Relaxed structures from a DFT study of interstitial Cu in SnO2 (P42/mnm)

They can include metastable forms and reference structures, such as a clean host or a free molecule. Learned potentials proposed many of the starting structures, and made any amorphous part.

A periodic cell (CuO48Sn24, charge +1), relaxed in HSE06:
73
Lattice="9.5187 0 0 0 9.5187 0 0 0 9.6027" pbc="T T T"
O 6.29 1.468 0
O 1.356 1.582 0.017
O 3.307 3.311 0.004
O 8.074 3.301 0.007
Sn 4.77 4.761 0.004
Sn 9.509 4.756 0.004
O 1.453 6.206 0.004
O 6.204 6.215 0.007
O 3.403 7.937 0.016
O 7.989 8.049 0
Cu 2.381 0.001 0.266
O 8.573 0.917 1.622
O 3.873 0.958 1.587
Sn 7.145 2.408 1.622
Sn 2.4 2.486 1.642
O 5.685 3.838 1.607
O 0.932 3.888 1.621
O 3.827 5.629 1.621
O 8.594 5.679 1.606
Sn 2.359 7.032 1.642
Sn 7.134 7.109 1.622
O 0.885 8.556 1.588
O 5.706 8.6 1.622
Sn 4.753 0.004 3.21
O 1.47 1.461 3.179
O 6.21 1.464 3.204
O 3.317 3.312 3.244
O 8.063 3.3 3.215
Sn 4.782 4.754 3.225
Sn 9.497 4.764 3.225
O 1.443 6.205 3.244
O 6.215 6.217 3.214
O 3.29 8.056 3.178
O 8.067 8.053 3.204
Sn 0.007 9.513 3.21
O 3.817 0.91 4.803
O 8.608 0.918 4.805
Sn 2.362 2.366 4.812
Sn 7.138 2.364 4.808
O 0.912 3.824 4.808
O 5.694 3.835 4.813
O 3.848 5.693 4.807
O 8.585 5.682 4.812
Sn 2.398 7.151 4.811
Sn 7.141 7.153 4.808
O 0.943 8.607 4.803
O 5.67 8.598 4.805
Sn 4.75 0.011 6.4
O 1.467 1.451 6.429
O 6.21 1.465 6.409
O 3.309 3.302 6.39
O 8.067 3.303 6.396
Sn 4.762 4.757 6.398
Sn 9.517 4.76 6.398
O 1.451 6.215 6.39
O 6.212 6.213 6.396
O 3.292 8.067 6.428
O 8.069 8.051 6.409
Sn 0.009 9.507 6.401
O 3.864 0.932 8.032
O 8.571 0.927 7.977
Sn 2.397 2.428 7.989
Sn 7.147 2.418 7.987
O 5.684 3.844 8.007
O 0.931 3.86 8.002
O 3.83 5.658 8.002
O 8.595 5.673 8.007
Sn 2.364 7.089 7.988
Sn 7.131 7.099 7.987
O 0.898 8.586 8.033
O 5.706 8.588 7.976
Sn 9.343 0.001 9.593
Sn 4.936 9.515 9.592

A periodic cell (CuO48Sn24, net moment 1 μB), relaxed in HSE06:
73
Lattice="9.5187 0 0 0 9.5187 0 0 0 9.6027" pbc="T T T"
O 6.288 1.466 -0.001
O 1.348 1.584 0.013
O 3.308 3.314 0.003
O 8.075 3.303 0.006
Sn 4.769 4.762 0.003
Sn 9.51 4.755 0.002
O 1.452 6.203 0.003
O 6.203 6.214 0.006
O 3.413 7.932 0.013
Cu 2.382 9.518 0.303
O 8.57 0.92 1.626
O 3.876 0.966 1.592
Sn 7.144 2.408 1.622
Sn 2.399 2.486 1.641
O 5.687 3.837 1.605
O 0.933 3.888 1.621
O 3.827 5.629 1.623
O 8.592 5.68 1.607
Sn 2.36 7.031 1.64
Sn 7.135 7.109 1.621
O 0.882 8.551 1.588
O 5.709 8.598 1.623
Sn 4.754 0.004 3.21
O 1.467 1.46 3.179
O 6.209 1.464 3.205
O 3.317 3.314 3.244
O 8.064 3.303 3.215
Sn 4.782 4.753 3.224
Sn 9.496 4.764 3.224
O 1.442 6.203 3.244
O 6.215 6.215 3.215
O 3.292 8.057 3.178
O 8.069 8.053 3.205
Sn 0.006 9.513 3.21
O 3.815 0.912 4.804
O 8.605 0.919 4.808
Sn 2.361 2.366 4.811
Sn 7.139 2.364 4.808
O 0.913 3.823 4.806
O 5.695 3.833 4.811
O 3.847 5.694 4.808
O 8.583 5.684 4.813
Sn 2.399 7.151 4.811
Sn 7.14 7.153 4.808
O 0.945 8.605 4.801
O 5.673 8.598 4.805
Sn 4.749 0.012 6.4
O 1.465 1.45 6.426
O 6.206 1.467 6.408
O 3.31 3.302 6.39
O 8.068 3.307 6.395
Sn 4.762 4.756 6.398
Sn 9.517 4.761 6.398
O 1.449 6.215 6.39
O 6.211 6.21 6.395
O 8.073 8.05 6.408
O 3.295 8.068 6.426
Sn 0.011 9.505 6.401
O 3.858 0.93 8.035
O 8.567 0.929 7.973
Sn 2.395 2.425 7.989
Sn 7.147 2.417 7.986
O 5.686 3.842 8.005
O 0.932 3.86 7.997
O 3.828 5.657 8
O 8.592 5.674 8.007
Sn 2.365 7.092 7.989
Sn 7.132 7.099 7.986
O 0.903 8.587 8.032
O 5.712 8.588 7.971
Sn 9.344 0.006 9.592
O 7.99 8.051 9.602
Sn 4.935 9.51 9.591

A periodic cell (CuO48Sn24, charge +3), relaxed in HSE06 with forces of up to 0.22 eV/Å left:
73
Lattice="9.5187 0 0 0 9.5187 0 0 0 9.6027" pbc="T T T"
Sn 9.229 0.044 0.006
O 1.426 1.493 -0.001
O 6.331 1.503 0
O 3.313 3.328 0.001
O 8.097 3.308 0
Sn 4.79 4.785 0
Sn 9.511 4.774 0
O 1.469 6.23 0
O 6.203 6.251 0.001
O 3.357 8.065 0
O 7.972 8.056 0
O 3.729 0.836 1.431
O 1.035 8.711 1.449
O 8.58 0.961 1.643
Sn 2.423 2.525 1.647
Sn 7.154 2.468 1.631
O 0.937 3.883 1.604
O 5.69 3.879 1.601
O 3.843 5.677 1.603
O 8.61 5.681 1.6
Sn 2.353 7.036 1.648
Sn 7.147 7.093 1.631
O 5.718 8.602 1.637
Sn 0.044 0.043 3.206
O 1.499 1.492 3.166
O 6.154 1.488 3.164
O 3.367 3.31 3.226
O 8.063 3.304 3.23
Sn 4.801 4.798 3.224
Sn 9.498 4.764 3.224
O 1.416 6.247 3.23
O 6.237 6.256 3.23
O 3.283 8.066 3.167
O 8.142 8.072 3.167
Sn 4.74 9.51 3.206
O 3.813 0.901 4.799
O 8.602 0.933 4.801
Sn 2.389 2.39 4.801
Sn 7.104 2.354 4.801
O 0.943 3.848 4.801
O 5.706 3.859 4.8
O 3.84 5.71 4.802
O 8.597 5.699 4.803
Sn 2.394 7.168 4.803
Sn 7.2 7.205 4.802
O 5.701 8.625 4.802
O 0.971 8.659 4.804
Sn 0.044 0.048 6.398
O 1.5 1.492 6.437
O 6.16 1.487 6.436
O 3.368 3.312 6.373
O 8.065 3.303 6.373
Sn 4.804 4.796 6.378
Sn 9.501 4.762 6.381
O 1.416 6.248 6.377
O 6.24 6.255 6.373
O 3.285 8.066 6.437
O 8.148 8.071 6.44
Sn 4.74 9.515 6.396
O 8.584 0.958 7.965
Sn 2.43 2.523 7.954
Sn 7.155 2.467 7.971
O 0.94 3.881 8
O 5.691 3.877 8.003
O 3.846 5.675 7.998
O 8.61 5.68 8.003
Sn 2.36 7.033 7.956
Sn 7.148 7.092 7.973
O 5.722 8.599 7.96
O 3.749 0.848 8.154
O 1.056 8.723 8.173
Cu 2.392 0.02 9.601
Sn 5.073 9.516 9.598

A periodic cell (CuO48Sn24, charge +3, net moment 2 μB), relaxed in DD-RSH-CAM:
73
Lattice="9.5187 0 0 0 9.5187 0 0 0 9.6027" pbc="T T T"
Cu 2.391 0.02 0
Sn 9.234 0.077 0
O 6.314 1.493 0
O 1.388 1.561 0
O 3.314 3.332 0
O 8.096 3.295 0
Sn 4.797 4.78 0
Sn 9.506 4.779 0
O 1.47 6.228 0
O 6.206 6.264 0
O 3.396 7.998 0
O 7.988 8.065 0
Sn 5.068 9.482 0
O 3.663 0.786 1.381
O 1.12 8.773 1.382
Sn 2.392 2.527 1.631
Sn 7.148 2.46 1.629
O 0.93 3.906 1.61
O 5.702 3.881 1.599
O 3.853 5.653 1.609
O 8.601 5.678 1.599
Sn 2.391 7.033 1.631
Sn 7.155 7.098 1.629
O 8.569 0.942 1.653
O 5.733 8.616 1.653
Sn 0.04 0.058 3.215
O 1.486 1.503 3.175
O 6.141 1.493 3.165
O 3.365 3.291 3.211
O 8.06 3.299 3.227
Sn 4.801 4.787 3.222
Sn 9.5 4.772 3.223
O 1.418 6.268 3.212
O 6.242 6.26 3.227
O 3.298 8.056 3.175
O 8.161 8.066 3.165
Sn 4.743 9.501 3.214
O 3.808 0.892 4.801
O 8.59 0.932 4.802
Sn 2.393 2.404 4.802
Sn 7.101 2.36 4.802
O 0.945 3.866 4.802
O 5.701 3.859 4.802
O 3.838 5.693 4.801
O 8.601 5.7 4.801
Sn 2.39 7.156 4.801
Sn 7.201 7.199 4.801
O 5.712 8.627 4.801
O 0.976 8.667 4.802
Sn 0.04 0.058 6.388
O 1.486 1.503 6.428
O 6.141 1.493 6.438
O 3.365 3.291 6.392
O 8.06 3.299 6.376
Sn 4.801 4.787 6.381
Sn 9.5 4.771 6.38
O 1.418 6.268 6.391
O 6.242 6.259 6.376
O 3.298 8.056 6.428
O 8.161 8.066 6.438
Sn 4.743 9.501 6.389
O 8.569 0.942 7.95
Sn 2.393 2.527 7.972
Sn 7.148 2.459 7.974
O 0.93 3.906 7.993
O 5.702 3.881 8.004
O 3.854 5.653 7.993
O 8.601 5.678 8.004
Sn 2.391 7.032 7.972
Sn 7.155 7.098 7.974
O 5.734 8.616 7.951
O 3.663 0.786 8.222
O 1.12 8.773 8.221

A periodic cell (CuO48Sn24, charge +2, net moment 1 μB), relaxed in DD-RSH-CAM:
73
Lattice="9.5187 0 0 0 9.5187 0 0 0 9.6027" pbc="T T T"
Sn 9.252 0.033 0.009
O 1.38 1.54 0.011
O 6.308 1.472 0.009
O 3.301 3.31 0.01
O 8.08 3.288 0.01
Sn 4.775 4.762 0.009
Sn 9.504 4.755 0.009
O 1.459 6.207 0.009
O 6.199 6.229 0.01
O 3.38 7.977 0.011
O 7.971 8.045 0.009
Cu 2.38 9.518 0.021
Sn 5.026 9.484 0.008
O 3.767 0.84 1.492
O 0.99 8.674 1.495
O 8.555 0.924 1.649
Sn 7.14 2.433 1.637
Sn 2.392 2.484 1.641
O 0.927 3.881 1.621
O 5.685 3.853 1.608
O 3.832 5.636 1.62
O 8.594 5.664 1.608
Sn 2.367 7.033 1.641
Sn 7.138 7.084 1.637
O 5.723 8.594 1.649
Sn 0.028 0.004 3.212
O 1.471 1.475 3.184
O 6.167 1.474 3.19
O 3.333 3.289 3.229
O 8.056 3.291 3.23
Sn 4.783 4.76 3.229
Sn 9.495 4.757 3.229
O 1.427 6.228 3.229
O 6.222 6.226 3.23
O 3.288 8.041 3.184
O 8.11 8.043 3.191
Sn 4.731 9.512 3.211
O 3.805 0.892 4.81
O 8.599 0.906 4.811
Sn 7.117 2.344 4.811
Sn 2.37 2.373 4.811
O 0.925 3.839 4.811
O 5.691 3.836 4.811
O 3.835 5.678 4.811
O 8.587 5.681 4.811
Sn 2.39 7.144 4.812
Sn 7.161 7.173 4.811
O 0.955 8.624 4.811
O 5.68 8.611 4.811
Sn 0.029 0.004 6.41
O 1.471 1.474 6.438
O 6.168 1.474 6.431
O 3.332 3.289 6.394
O 8.057 3.291 6.391
Sn 4.781 4.76 6.394
Sn 9.497 4.757 6.394
O 1.428 6.229 6.394
O 6.222 6.226 6.391
O 3.289 8.043 6.438
O 8.111 8.043 6.431
Sn 4.731 9.513 6.409
O 8.556 0.924 7.972
Sn 7.14 2.434 7.984
Sn 2.393 2.479 7.982
O 0.927 3.878 8.002
O 5.685 3.854 8.013
O 3.833 5.639 8.002
O 8.594 5.663 8.013
Sn 2.368 7.037 7.982
Sn 7.138 7.083 7.984
O 5.723 8.592 7.972
O 3.771 0.842 8.126
O 0.992 8.677 8.13

A periodic cell (CuO48Sn24, charge +1), relaxed in DD-RSH-CAM:
73
Lattice="9.5187 0 0 0 9.5187 0 0 0 9.6027" pbc="T T T"
O 6.288 1.466 0.002
O 1.355 1.59 0.01
O 3.303 3.309 0.005
O 8.069 3.301 0.007
Sn 4.771 4.76 0.004
Sn 9.508 4.757 0.003
O 1.457 6.207 0.004
O 6.209 6.216 0.007
O 3.404 7.928 0.01
O 7.99 8.051 0.002
Cu 2.381 0.001 0.264
O 3.868 0.946 1.583
O 8.574 0.915 1.623
Sn 7.144 2.408 1.622
Sn 2.393 2.483 1.637
O 5.684 3.84 1.607
O 0.928 3.889 1.62
O 3.831 5.628 1.62
O 8.595 5.677 1.606
Sn 2.367 7.034 1.637
Sn 7.135 7.109 1.622
O 0.89 8.569 1.584
O 5.705 8.602 1.623
Sn 4.753 0.004 3.211
O 1.47 1.464 3.18
O 6.212 1.466 3.204
O 3.312 3.309 3.236
O 8.06 3.299 3.214
Sn 4.78 4.753 3.223
Sn 9.499 4.764 3.223
O 1.448 6.208 3.236
O 6.218 6.218 3.214
O 3.29 8.053 3.18
O 8.066 8.051 3.205
Sn 0.006 9.512 3.211
O 3.82 0.909 4.805
O 8.609 0.916 4.807
Sn 2.364 2.369 4.81
Sn 7.138 2.365 4.808
O 0.911 3.829 4.808
O 5.689 3.836 4.811
O 3.849 5.688 4.808
O 8.589 5.681 4.811
Sn 2.395 7.148 4.81
Sn 7.141 7.152 4.808
O 0.94 8.608 4.805
O 5.669 8.601 4.807
Sn 4.749 0.009 6.403
O 1.468 1.456 6.426
O 6.209 1.468 6.41
O 3.307 3.299 6.393
O 8.062 3.301 6.398
Sn 4.764 4.756 6.398
Sn 9.514 4.761 6.398
O 1.453 6.218 6.393
O 6.216 6.215 6.398
O 8.069 8.049 6.41
O 3.291 8.061 6.426
Sn 0.011 9.508 6.403
O 3.855 0.919 8.042
O 8.571 0.923 7.979
Sn 2.39 2.432 7.989
Sn 7.145 2.415 7.988
O 5.682 3.844 8.007
O 0.926 3.866 8
O 3.835 5.652 8
O 8.596 5.673 8.007
Sn 2.37 7.085 7.989
Sn 7.133 7.102 7.988
O 0.906 8.598 8.043
O 5.707 8.593 7.979
Sn 9.342 0.005 9.595
Sn 4.937 9.511 9.595

A periodic cell (CuO48Sn24, net moment 1 μB), relaxed in DD-RSH-CAM:
73
Lattice="9.5187 0 0 0 9.5187 0 0 0 9.6027" pbc="T T T"
O 6.287 1.465 0.001
O 1.347 1.592 0.007
O 3.304 3.313 0.004
O 8.07 3.303 0.006
Sn 4.77 4.761 0.002
Sn 9.509 4.756 0.002
O 1.456 6.204 0.003
O 6.208 6.214 0.006
O 3.413 7.924 0.007
O 7.991 8.052 0
Cu 2.382 -0.001 0.296
O 8.569 0.918 1.626
O 3.87 0.952 1.587
Sn 7.143 2.408 1.622
Sn 2.392 2.483 1.636
O 5.685 3.839 1.605
O 0.929 3.889 1.62
O 3.831 5.628 1.623
O 8.593 5.678 1.607
Sn 2.367 7.033 1.636
Sn 7.136 7.109 1.622
O 0.889 8.565 1.584
O 5.709 8.6 1.624
Sn 4.753 0.004 3.211
O 1.467 1.464 3.18
O 6.211 1.466 3.205
O 3.312 3.312 3.237
O 8.061 3.302 3.214
Sn 4.78 4.752 3.223
Sn 9.498 4.765 3.223
O 1.447 6.205 3.237
O 6.217 6.215 3.214
O 3.292 8.053 3.18
O 8.067 8.051 3.206
Sn 0.006 9.513 3.211
O 3.818 0.911 4.805
O 8.606 0.916 4.809
Sn 2.364 2.369 4.81
Sn 7.138 2.365 4.808
O 0.911 3.828 4.806
O 5.691 3.834 4.81
O 3.848 5.689 4.809
O 8.587 5.682 4.812
Sn 2.396 7.148 4.81
Sn 7.14 7.152 4.808
O 0.941 8.606 4.803
O 5.672 8.6 4.806
Sn 4.747 0.01 6.403
O 1.466 1.455 6.423
O 6.206 1.469 6.409
O 3.308 3.299 6.393
O 8.063 3.305 6.397
Sn 4.764 4.755 6.398
Sn 9.515 4.762 6.398
O 1.452 6.218 6.393
O 6.215 6.212 6.397
O 8.073 8.048 6.409
O 3.294 8.062 6.423
Sn 0.012 9.507 6.403
O 3.849 0.917 8.045
O 8.566 0.925 7.976
Sn 2.389 2.429 7.99
Sn 7.145 2.415 7.987
O 5.684 3.843 8.005
O 0.927 3.865 7.996
O 3.833 5.651 7.998
O 8.594 5.674 8.008
Sn 2.371 7.088 7.99
Sn 7.134 7.102 7.987
O 0.911 8.6 8.043
O 5.713 8.592 7.973
Sn 9.342 0.011 9.594
Sn 4.937 9.505 9.593

A periodic cell (CuO48Sn24, charge +3, net moment 2 μB), relaxed in DD-RSH-CAM:
73
Lattice="9.5187 0 0 0 9.5187 0 0 0 9.6027" pbc="T T T"
Sn 9.231 0.037 0.006
O 1.449 1.48 -0.001
O 6.331 1.506 0
O 3.306 3.329 0.001
O 8.092 3.312 0
Sn 4.791 4.782 0.001
Sn 9.511 4.778 0
O 1.478 6.23 0
O 6.21 6.247 0
O 3.334 8.079 0
O 7.971 8.052 0
O 3.716 0.824 1.42
O 1.043 8.721 1.445
O 8.582 0.955 1.64
Sn 2.418 2.525 1.647
Sn 7.155 2.466 1.63
O 0.931 3.883 1.603
O 5.689 3.877 1.601
O 3.848 5.678 1.601
O 8.613 5.682 1.601
Sn 7.146 7.094 1.631
O 5.716 8.607 1.635
Sn 2.357 7.036 1.65
Sn 0.038 0.046 3.21
O 1.496 1.495 3.17
O 6.159 1.488 3.164
O 3.361 3.311 3.223
O 8.059 3.305 3.226
Sn 4.799 4.796 3.223
Sn 9.5 4.764 3.225
O 1.422 6.246 3.228
O 6.24 6.255 3.227
O 3.286 8.063 3.171
O 8.136 8.071 3.168
Sn 4.745 9.507 3.208
O 3.816 0.901 4.798
O 8.603 0.936 4.801
Sn 2.39 2.396 4.8
Sn 7.105 2.359 4.801
O 0.938 3.851 4.801
O 5.701 3.86 4.8
O 3.846 5.708 4.802
O 8.601 5.699 4.803
Sn 2.394 7.163 4.803
Sn 7.197 7.2 4.803
O 5.699 8.623 4.802
O 0.967 8.657 4.805
Sn 0.038 0.051 6.394
O 1.498 1.496 6.433
O 6.166 1.488 6.435
O 3.361 3.313 6.375
O 8.061 3.304 6.377
Sn 4.802 4.794 6.379
Sn 9.502 4.763 6.38
O 1.422 6.248 6.38
O 6.243 6.254 6.377
O 3.288 8.063 6.433
O 8.143 8.07 6.439
Sn 4.745 9.513 6.394
O 8.586 0.951 7.969
Sn 2.426 2.524 7.953
Sn 7.156 2.465 7.973
O 0.935 3.881 8.001
O 5.689 3.876 8.002
O 3.852 5.675 8.001
O 8.614 5.681 8.002
Sn 2.365 7.034 7.955
Sn 7.148 7.093 7.973
O 5.721 8.604 7.963
O 3.74 0.837 8.16
O 1.068 8.735 8.183
Cu 2.391 0.02 9.601
Sn 5.071 0.003 9.597
